Relaxed structures: Fe4CoNi3

A uniaxial stress strained Fe4CoNi3 along [001]. Positive strain is tensile. The atoms and the rest of the lattice relaxed, so that the only stress is the imposed one.

Fe4CoNi3 (I4/mmm), -1.5% uniaxial strain along [001], spin-polarized, relaxed in PBEsol (VASP):
{"group": "I4/mmm", "cell": {"a": 4.997, "c": 6.873}, "sites": [["Co", "2a", 0, 0, 0], ["Fe", "8f", 0.25, 0.25, 0.25], ["Ni", "2b", 0, 0, 0.5], ["Ni", "4c", 0, 0.5, 0]]}

Fe4CoNi3 (I4/mmm), +1.5% uniaxial strain along [001], spin-polarized, relaxed in PBEsol (VASP):
{"group": "I4/mmm", "cell": {"a": 4.93, "c": 7.082}, "sites": [["Co", "2a", 0, 0, 0], ["Fe", "8f", 0.25, 0.25, 0.25], ["Ni", "2b", 0, 0, 0.5], ["Ni", "4c", 0, 0.5, 0]]}

Fe4CoNi3 (I4/mmm), +3% uniaxial strain along [001], spin-polarized, relaxed in PBEsol (VASP):
{"group": "I4/mmm", "cell": {"a": 4.902, "c": 7.187}, "sites": [["Co", "2a", 0, 0, 0], ["Fe", "8f", 0.25, 0.25, 0.25], ["Ni", "2b", 0, 0, 0.5], ["Ni", "4c", 0, 0.5, 0]]}

Fe4CoNi3 (I4/mmm), +3% uniaxial strain along [001], other dimensions held, spin-polarized, relaxed in PBEsol (VASP):
{"group": "I4/mmm", "cell": {"a": 4.962, "c": 7.187}, "sites": [["Co", "2a", 0, 0, 0], ["Fe", "8f", 0.25, 0.25, 0.25], ["Ni", "2b", 0, 0, 0.5], ["Ni", "4c", 0, 0.5, 0]]}
